Computed properties of ZnHfSi2O7 (C2)

This crystal was derived from ZnSnSi2O7 (C2; itself made from In2Si2O7 by substitution) by replacing Sn by Hf.

Method
PBEsol: plane-wave DFT (our DFT code), gave the structure
HSE06: hybrid DFT (VASP), at the PBEsol geometry
MACE-MPA-0: machine-learned potential, relaxed for itself
mBJ: DFT with a model potential (VASP), at the PBEsol geometry

Computing times, on virtual CPUs of a shared Intel Xeon (Granite Rapids) server
Method | k-points | One run
PBEsol (our DFT code) | 6×6×6 | 2 min on 1 CPU
mBJ (VASP) | 6×6×6 | not given
HSE06 (VASP) | 3×3×3 | not given
MACE-MPA-0 | n/a | under 1 s on 1 CPU
One run is the wall time to compute the 11-atom cell from scratch, at fixed geometry with those k-points, plus any analysis of its bands, orbitals and charges, which differs between methods.

Structure
Monoclinic, C2 (No. 5), with a = 6.540 Å, b = 8.382 Å, c = 4.759 Å, β = 104.2°
O 4c (0.211, 0.839, 0.224), 4c (0.244, 0.157, 0.203), 2b (0, 0.032, 1/2), 4c (0.103, 0.493, 0.282)
Si 4c (0.220, 0.003, 0.408)
Zn 2a (0, 0.300, 0)
Hf 2a (0, 0.682, 0)

Hf has 6 O at 2.01 to 2.14 Å; Zn has 6 O at 2.04 to 2.41 Å; Si has 4 O at 1.62 to 1.65 Å.

Properties
Property | Method and value
Band gap (eV) | PBEsol gives 4.04, HSE06 gives 6.02, mBJ gives 6.32
Formation energy (eV/atom) | PBEsol gives −2.769, MACE-MPA-0 gives −2.900
Volume per atom (Å³) | PBEsol gives 11.50, MACE-MPA-0 gives 11.92
Harmonic-mean electron mass (m_e) | PBEsol gives 0.493, mBJ gives 0.680
Harmonic-mean hole mass (m_e) | PBEsol gives 2.83, mBJ gives 2.16
Highest TO phonon at Γ (cm⁻¹) | PBEsol gives 1119, MACE-MPA-0 gives 1067

In PBEsol the gap is indirect; the valence edge is mainly O p.

Stability
At 0 K, PBEsol finds it unstable against strain, though PBEsol in the program VASP finds no imaginary vibration at the zone centre.